Crystal record: Ag3SbS2Te2 (C2)

Ag3SbS2Te2 was built from Ag3SbS2Se2 (C2) by replacing Se by Te.

Our DFT code relaxed the cell in r2SCAN, with our DFT code's soft PAW datasets, plane waves to 500 eV, Gaussian smearing of 0.02 eV. A copy was also relaxed with the hybrid HSE06 (VASP), PBEsol (our DFT code) and the machine-learned potential PET-OMAD-S.

Computing times, on virtual CPUs of a shared AMD EPYC server
Method | k-points | One run
r2SCAN (our DFT code) | 5×5×5 | 1.9 min on 1 CPU
PBEsol (our DFT code) | 5×5×5 | 72 s on 1 CPU
r2SCAN+D4 (VASP) | 5×5×5 | not given
TPSSh (VASP) | 3×3×3 | not given
HSE06 (VASP) | 3×3×3 | not given
PET-OMAD-S | n/a | under 1 s on 1 CPU
One run is the wall time to compute the 8-atom cell from scratch, at fixed geometry with those k-points, plus any analysis of its bands, orbitals and charges, which differs between methods. Semilocal runs correct the energies, forces and stresses of HSE06 (VASP) for a coarse k-mesh, and a single run's time leaves them out.

Spin-orbit coupling is left out of the properties listed below, though the crystal holds Sb and Te. The formation energy's elemental references include the S8 molecule. The HSE06 k-mesh is coarse, which can put its gap about 0.05 eV off.

The crystal is monoclinic, C2 (No. 5), with a = 13.395 Å, b = 6.068 Å, c = 6.152 Å, β = 115.7°. Its sites are S 4c (0.1125, 0.763, 0.363); Te 4c (0.3604, 0.775, 0.133); Ag 2a (0, 0.024, 0), 4c (0.2447, 0.492, 0.309); Sb 2b (0, 0.547, 1/2). Ag has 2 S at 2.52 to 2.62 and 2 Te at 2.79 to 2.82 Å; Sb has 2 S at 2.41 and 2 Te at 2.77 Å.

Property | r2SCAN | HSE06 | PBEsol | PET-OMAD-S
Band gap (eV) | 0.26 | 0.79 | 0.12 | n/a
Formation energy (eV/atom) | −0.114 | −0.139 | −0.029 | −0.020
Volume per atom (Å³) | 28.17 | 28.58 | 26.94 | 27.13
Bulk modulus (GPa) | n/a | n/a | 34 | 46
Shear modulus (GPa) | n/a | n/a | 11 | 12
Debye temperature from elasticity (K) | n/a | n/a | 153 | 159

The r2SCAN gap is so narrow that the bands may be crossed or inverted.

At 0 K, r2SCAN finds no imaginary vibration at the zone centre.